Orthorhombic V2Nb3CN4 from first principles

This crystal was modelled from Ti2Nb3CN4 (Immm; itself made from NbN by substitution) by replacing Ti by V.

Method
Structure relaxed by PBEsol in the program GPAW. Relaxed separately: the machine-learned potential PET-OMAD-S.

Computing times, on virtual CPUs of a shared server
Method | k-points | One run
PBEsol (GPAW) | 10×10×10 | 11 min on 8 CPUs
LAK (VASP) | 10×10×10 | not given
PET-OMAD-S | n/a | under 1 s on 1 CPU
One run is the wall time to compute the 10-atom cell from scratch, at fixed geometry with those k-points, plus any analysis of its bands, orbitals and charges, which differs between methods.

The formation energy's elemental references include diamond-cubic C. The density of states is a broadened average over interpolated bands, and can be 20% or more from the value at the Fermi level itself.

Structure
The crystal is orthorhombic (Immm). Its primitive cell in fractional coordinates:
a, b, c = 3.013, 4.277, 8.066 Å; α, β, γ = 105.37°, 100.77°, 90°
C 0 0 0
N 0.8094 0.8094 0.6187
N 0.1906 0.1906 0.3813
N 0.602 0.602 0.2039
N 0.398 0.398 0.7961
V 0.5879 0.0879 0.1758
V 0.4121 0.9121 0.8242
Nb 0.7955 0.2955 0.5911
Nb 0.2045 0.7045 0.4089
Nb 0 0.5 0

Stability
At 0 K, PET-OMAD-S finds it unstable, with imaginary vibration in a supercell of 80 atoms (down to 117i cm⁻¹).

Properties
Formation energy (eV/atom): PBEsol gives −1.054, PET-OMAD-S gives −1.056
Volume per atom (Å³): PBEsol gives 9.83, PET-OMAD-S gives 9.84
Bulk modulus (GPa): PET-OMAD-S gives 287
Density of states at E_F (states/eV per atom): PBEsol gives 0.50

It has no band gap in PBEsol, and the states at the Fermi level are mainly V d and Nb d.